Relaxed structures: InSb

In InSb, one In atom in 16 was replaced by Zn or Cd. All runs used one cell of 32 atoms, in which the atoms and the lattice relaxed.

Zn substituting for In in InSb (F-43m), 1 in 16, relaxed in r2SCAN (VASP):
{"group": "I-43m", "cell": {"a": 13.036}, "sites": [["In", "6b", 0, 0, 0.5], ["In", "24g", 0.0022, 0.2474, 0.2474], ["Sb", "8c", 0.1177, 0.1177, 0.1177], ["Sb", "24g", 0.1255, 0.3744, 0.3744], ["Zn", "2a", 0, 0, 0]]}

Zn substituting for In in InSb (F-43m), 1 in 16, relaxed in PBEsol (VASP):
{"group": "I-43m", "cell": {"a": 12.979}, "sites": [["In", "6b", 0, 0, 0.5], ["In", "24g", 0.0021, 0.2474, 0.2474], ["Sb", "8c", 0.1174, 0.1174, 0.1174], ["Sb", "24g", 0.1255, 0.3744, 0.3744], ["Zn", "2a", 0, 0, 0]]}
